Relaxed structures: TiIrBr6

The Ti and Ir atoms of TiIrBr6 were arranged in different patterns on the sites that they share. All patterns used one cell of 16 atoms with 4 of these sites, and the atoms and the lattice relaxed.

TiIrBr6 (C2), spin-polarized, relaxed in PBE+D3(BJ) (GPAW):
{"group": "C2", "cell": {"a": 6.382, "b": 10.743, "c": 6.506, "beta": 108.65}, "sites": [["Br", "4c", 0.2389, 0.9967, 0.2535], ["Br", "4c", 0.2392, 0.6734, 0.2336], ["Br", "4c", 0.2484, 0.8312, 0.7696], ["Ir", "2a", 0, 0.8385, 0], ["Ti", "2a", 0, 0.159, 0]]}
